MgScCoNi3 (R3m)

This crystal was derived from MgScNi4 (F-43m) by replacing 25% of the Ni by Co in an ordered pattern.

Structure relaxed by r2SCAN in our DFT code. Relaxed separately: PBEsol (our DFT code) and the machine-learned potential PET-OMat-S.

Computing times, on virtual CPUs of a shared AMD EPYC server
Method | k-points | One run
r2SCAN (our DFT code) | 10×10×10 | 2.7 min on 1 CPU
PBEsol (our DFT code) | 10×10×10 | 1.7 min on 1 CPU
r2SCAN+rVV10 (our DFT code) | 10×10×10 | 1.9 min on 1 CPU
PET-OMat-S | n/a | under 1 s on 1 CPU
PBEsol+DMFT (w2dynamics) | 10×10×10 | not given
One run is the wall time to compute the 6-atom cell from scratch, at fixed geometry with those k-points, plus any analysis of its bands, orbitals and charges, which differs between methods. DMFT's k-points and times are for primitive cells, which can have fewer atoms, and one run covers its bands and all the iterations of its loop.

r2SCAN tends to overstate a metal's moments. The density of states is a broadened average over interpolated bands, and can be 20% or more from the value at the Fermi level itself. Bulk MgScCoNi3 was computed with parallel spins. At its relaxed geometry under PBEsol, the lower of two antiparallel starts ends within 15 meV per magnetic atom, so the true order is left open. That test may not hold for r2SCAN, which finds much larger moments.

The crystal is trigonal (R3m). Its primitive cell in extended XYZ format, in Å:
6
Lattice="0 3.4465 3.4465 3.3822 0.0643 3.3822 3.4465 3.4465 0" pbc="T T T"
Mg 5.124 5.215 5.124
Sc 3.372 0.074 3.372
Co 4.26 2.633 4.26
Ni 4.279 4.33 2.563
Ni 2.563 2.614 2.563
Ni 2.563 4.33 4.279

Property | r2SCAN | PBEsol | PET-OMat-S
Formation energy (eV/atom) | −0.319 | −0.345 | −0.347
Spin moment per atom (μB) | 0.38 | 0.19 | n/a
Volume per atom (Å³) | 13.26 | 12.83 | 13.33
Bulk modulus (GPa) | n/a | 149 | 130
Density of states within 0.4 eV of E_F (states/eV per atom) | 0.64 | 1.05 | n/a

It has no band gap in r2SCAN, and the states at the Fermi level are mainly Ni d and Co d. OFR2 in the program VASP has no result, as it failed a test of convergence. Dynamical mean-field theory (PBEsol+DMFT in w2dynamics; U = 7.3 eV and J = 0.88 eV on Co d; U = 8.5 eV and J = 0.93 eV on Ni d) describes the paramagnet at 600 K. Such results depend on U and J. The paramagnet is a Fermi liquid. It has a mass enhancement of 1.7 and no large unscreened d moment.

At 0 K, r2SCAN finds no imaginary vibration at the zone centre. Its r2SCAN energy of mixing from MgScNi4 and MgScCo4 in the F-43m structure is +18 meV/atom.